Trigonal MgGeHf2O6 from first principles

This crystal was derived from MgGeSi2O6 (R3; itself made from GeTiO3 by substitution) by replacing Si by Hf.

Structure relaxed by rev-vdW-DF2 in the program VASP. Also run on that structure: the hybrid HSE06 (VASP) and TPSS (VASP).

Computing times, on virtual CPUs of a shared server
Method | k-points | One run
rev-vdW-DF2 (VASP) | 6×6×6 | 2 min on 2 CPUs
TPSS (VASP) | 6×6×6 | 6.7 min on 1 CPU
HSE06 (VASP) | 3×3×3 | 5.2 min on 4 CPUs
One run is the wall time to compute the 10-atom cell from scratch, at fixed geometry with those k-points, plus any analysis of its bands, orbitals and charges, which differs between methods.

The cell's proportions changed by 44% as it relaxed. The HSE06 k-mesh misses a band edge, which was reached by a step of 0.14 eV along the rev-vdW-DF2 bands.

{"space_group": "R3 (No. 146, hexagonal axes)", "abc_angstrom": [5.442, 5.442, 14.4], "angles": [90, 90, 120], "sites": [["O", "9b", 0.0001, 0.31, 0.2447], ["O", "9b", 0.3598, 0.2837, 0.0843], ["Mg", "3a", 0, 0, 0.6443], ["Hf", "3a", 0, 0, 0.8543], ["Hf", "3a", 0, 0, 0.1495], ["Ge", "3a", 0, 0, 0.3648]]}

Hf has 6 O at 2.02 to 2.17 Å; Mg has 6 O at 2.11 to 2.18 Å; Ge has 6 O at 2.29 to 2.42 Å.

Property | rev-vdW-DF2 | HSE06 | TPSS
Band gap (eV) | 2.99 | 4.08 | 2.99
Formation energy (eV/atom) | −2.984 | n/a | n/a
Volume per atom (Å³) | 12.31 | n/a | n/a
Harmonic-mean electron mass (m_e) | 1.832 | n/a | 1.680
Harmonic-mean hole mass (m_e) | 5.19 | n/a | 4.59

In rev-vdW-DF2 the gap is direct; the valence edge is mainly O p and Ge s.